Computed properties of RbKCd2As2 (P4mm)

The starting structure is a calculated one from the Open Quantum Materials Database.

Method
r2SCAN: meta-GGA DFT (VASP), gave the structure
HSE06: hybrid DFT (VASP), at the r2SCAN geometry

Computing times, on virtual CPUs of a shared Intel Xeon server
Method | k-points | One run
r2SCAN (VASP) | 6×6×3 | not given
rSCAN (GPAW) | 6×6×3 | 2.1 min on 2 CPUs
mTASK (VASP) | 6×6×3 | not given
HSEsol (VASP) | 3×3×2 | not given
HSE06 (VASP) | 3×3×2 | not given
One run is the wall time to compute the 6-atom cell from scratch, at fixed geometry with those k-points, plus any analysis of its bands, orbitals and charges, which differs between methods.

For the thermal conductivity, force constants were fitted to randomly displaced supercells, with k-meshes of their own, for the phonons' Boltzmann equation with three-phonon, four-phonon and isotope scattering. The crystal is perfect, ordered and at its 0 K volume, and conduction and scattering by electrons are left out. With r2SCAN or PBEsol, half of about 90 measured crystals came within a fifth and nine in ten within a factor of 2, not counting the softest and most anharmonic, for which no value is given. Heat that tunnels between modes is added, by Wigner's formula. Where no program gave Born charges under r2SCAN, PBEsol's were used, which in eleven tests changed a value by up to 4%. A random alloy can conduct several times less than an ordered one, and tens of times less if its masses differ widely. A learned potential lacks long-range dipole forces, and is typically 10 to 25% from DFT.

Properties
Band gap (eV): r2SCAN gives 0.59, HSE06 gives 0.82
Formation energy (eV/atom): r2SCAN gives −0.545
Volume per atom (Å³): r2SCAN gives 28.71
Mean lattice thermal conductivity at 300 K (W/(m K)): r2SCAN gives 1.68

In r2SCAN the gap is nearly direct; the valence edge is mainly As p. All-electron PBEsol in the program FLEUR disagrees on the band gap, giving 0.08 eV. OptB88-vdW in the program Quantum ESPRESSO disagrees on the band gap, giving 0.08 eV.

Stability
At 0 K, r2SCAN finds no imaginary vibration at the zone centre.

Structure
Tetragonal, P4mm (No. 99), with a = 4.604 Å, c = 8.126 Å
K 1b (1/2, 1/2, 0.308)
As 1a (0, 0, 0.446), 1b (1/2, 1/2, 0.845)
Rb 1a (0, 0, 0.003)
Cd 2c (0, 1/2, 0.647)